Relaxed structures: Lu2CoGa8

In Lu2CoGa8, every Lu atom was replaced by Y, La or Er. Each began in the structure of Lu2CoGa8, and the atoms and the lattice relaxed within its symmetry.

Lu2CoGa8 (P4/mmm), relaxed in r2SCAN (VASP):
{"group": "P4/mmm", "cell": {"a": 4.15, "c": 10.872}, "sites": [["Co", "1a", 0, 0, 0], ["Ga", "2e", 0, 0.5, 0.5], ["Ga", "2h", 0.5, 0.5, 0.3047], ["Ga", "4i", 0, 0.5, 0.1176], ["Lu", "2g", 0, 0, 0.3069]]}

Lu2CoGa8 (P4/mmm), relaxed in PBEsol (VASP):
{"group": "P4/mmm", "cell": {"a": 4.126, "c": 10.811}, "sites": [["Co", "1a", 0, 0, 0], ["Ga", "2e", 0, 0.5, 0.5], ["Ga", "2h", 0.5, 0.5, 0.3065], ["Ga", "4i", 0, 0.5, 0.1185], ["Lu", "2g", 0, 0, 0.3071]]}

Y2CoGa8 (P4/mmm), relaxed in r2SCAN (VASP):
{"group": "P4/mmm", "cell": {"a": 4.201, "c": 11.057}, "sites": [["Co", "1a", 0, 0, 0], ["Ga", "2e", 0, 0.5, 0.5], ["Ga", "2h", 0.5, 0.5, 0.3027], ["Ga", "4i", 0, 0.5, 0.1149], ["Y", "2g", 0, 0, 0.3053]]}

Y2CoGa8 (P4/mmm), relaxed in PBEsol (VASP):
{"group": "P4/mmm", "cell": {"a": 4.171, "c": 10.976}, "sites": [["Co", "1a", 0, 0, 0], ["Ga", "2e", 0, 0.5, 0.5], ["Ga", "2h", 0.5, 0.5, 0.3048], ["Ga", "4i", 0, 0.5, 0.1161], ["Y", "2g", 0, 0, 0.3058]]}

La2CoGa8 (P4/mmm), relaxed in PBEsol (VASP):
{"group": "P4/mmm", "cell": {"a": 4.305, "c": 11.38}, "sites": [["Co", "1a", 0, 0, 0], ["Ga", "2e", 0, 0.5, 0.5], ["Ga", "2h", 0.5, 0.5, 0.2976], ["Ga", "4i", 0, 0.5, 0.1112], ["La", "2g", 0, 0, 0.3022]]}

La2CoGa8 (P4/mmm), held on the lattice of Lu2CoGa8, relaxed in r2SCAN (VASP):
{"group": "P4/mmm", "cell": {"a": 4.15, "c": 10.872}, "sites": [["Co", "1a", 0, 0, 0], ["Ga", "2e", 0, 0.5, 0.5], ["Ga", "2h", 0.5, 0.5, 0.2976], ["Ga", "4i", 0, 0.5, 0.113], ["La", "2g", 0, 0, 0.3043]]}

La2CoGa8 (P4/mmm), held on the lattice of Lu2CoGa8, relaxed in PBEsol (VASP):
{"group": "P4/mmm", "cell": {"a": 4.126, "c": 10.809}, "sites": [["Co", "1a", 0, 0, 0], ["Ga", "2e", 0, 0.5, 0.5], ["Ga", "2h", 0.5, 0.5, 0.3005], ["Ga", "4i", 0, 0.5, 0.1141], ["La", "2g", 0, 0, 0.3046]]}
